Hexagonal HfNb3C2N2 from first principles

This crystal was built from TiNb3C2N2 (P-6m2; itself made from NbN by substitution) by replacing Ti by Hf.

PBE: plane-wave DFT, gave the structure
MACE-MPA-0: machine-learned potential, relaxed for itself
r2SCAN: meta-GGA DFT, relaxed for itself

Computing times, on virtual CPUs of a shared Intel Xeon (Granite Rapids) server
Method | k-points | One run
PBE | 14×14×3 | 49 s on 1 CPU
r2SCAN | 14×14×3 | 34 s on 1 CPU
MACE-MPA-0 | n/a | under 1 s on 1 CPU
One run is the wall time to compute the 8-atom cell from scratch, at fixed geometry with those k-points, plus any analysis of its bands, orbitals and charges, which differs between methods.

The density of states is a broadened average over interpolated bands, and can be 20% or more from the value at the Fermi level itself. The formation energy's elemental references include diamond-cubic C.

The crystal is hexagonal (P-6m2). Its primitive cell in JSON:
{"lattice_angstrom": [[3.09, 0.0, 0.0], [-1.545, 2.676, 0.0], [0.0, 0.0, 10.8805]], "species": ["C", "C", "N", "N", "Hf", "Nb", "Nb", "Nb"], "fractional": [[0.0, 0.0, 0.873], [0.0, 0.0, 0.127], [0.0, 0.0, 0.6251], [0.0, 0.0, 0.3749], [0.6667, 0.3333, 0.5], [0.6667, 0.3333, 0.0], [0.3333, 0.6667, 0.7537], [0.3333, 0.6667, 0.2463]]}

At 0 K, PBE finds no imaginary vibration at the zone centre.

Property | PBE | MACE-MPA-0 | r2SCAN
Formation energy (eV/atom) | −0.961 | −0.908 | −1.103
Volume per atom (Å³) | 11.25 | 11.33 | 11.17
Bulk modulus (GPa) | 287 | 300 | 301
Density of states at E_F (states/eV per atom) | 0.35 | n/a | 0.32
Shear modulus (GPa) | 142 | 137 | 149
Highest phonon at Γ (cm⁻¹) | 697 | 602 | 706

It has no band gap in PBE, and the states at the Fermi level are mainly Nb d.